Relaxed structures: LiMg2Ag

In LiMg2Ag, a fraction x of the Ag atoms was replaced by Ga. Every composition used one cell of 16 atoms with 4 of these sites, and the atoms and the lattice relaxed.

LiMg2Ag (Fm-3m), relaxed in revTPSS (VASP):
{"group": "Fm-3m", "cell": {"a": 6.614}, "sites": [["Ag", "4a", 0, 0, 0], ["Li", "4b", 0, 0, 0.5], ["Mg", "8c", 0.25, 0.25, 0.25]]}

Li4Mg8GaAg3 (Pm-3m), relaxed in revTPSS (VASP):
{"group": "Pm-3m", "cell": {"a": 6.612}, "sites": [["Ag", "3c", 0, 0.5, 0.5], ["Ga", "1a", 0, 0, 0], ["Li", "1b", 0.5, 0.5, 0.5], ["Li", "3d", 0, 0, 0.5], ["Mg", "8g", 0.2512, 0.2512, 0.2512]]}

Li2Mg4GaAg (P4/mmm), relaxed in PBE (GPAW):
{"group": "P4/mmm", "cell": {"a": 4.681, "c": 6.775}, "sites": [["Ag", "1a", 0, 0, 0], ["Ga", "1d", 0.5, 0.5, 0.5], ["Li", "1b", 0, 0, 0.5], ["Li", "1c", 0.5, 0.5, 0], ["Mg", "4i", 0, 0.5, 0.2476]]}

Li2Mg4GaAg (P4/mmm), relaxed in revTPSS (VASP):
{"group": "P4/mmm", "cell": {"a": 4.631, "c": 6.7}, "sites": [["Ag", "1a", 0, 0, 0], ["Ga", "1d", 0.5, 0.5, 0.5], ["Li", "1b", 0, 0, 0.5], ["Li", "1c", 0.5, 0.5, 0], ["Mg", "4i", 0, 0.5, 0.2488]]}

Li4Mg8Ga3Ag (Pm-3m), relaxed in revTPSS (VASP):
{"group": "Pm-3m", "cell": {"a": 6.6}, "sites": [["Ag", "1a", 0, 0, 0], ["Ga", "3c", 0, 0.5, 0.5], ["Li", "1b", 0.5, 0.5, 0.5], ["Li", "3d", 0, 0, 0.5], ["Mg", "8g", 0.2466, 0.2466, 0.2466]]}

LiMg2Ga (Fm-3m), relaxed in revTPSS (VASP):
{"group": "Fm-3m", "cell": {"a": 6.598}, "sites": [["Ga", "4a", 0, 0, 0], ["Li", "4b", 0, 0, 0.5], ["Mg", "8c", 0.25, 0.25, 0.25]]}
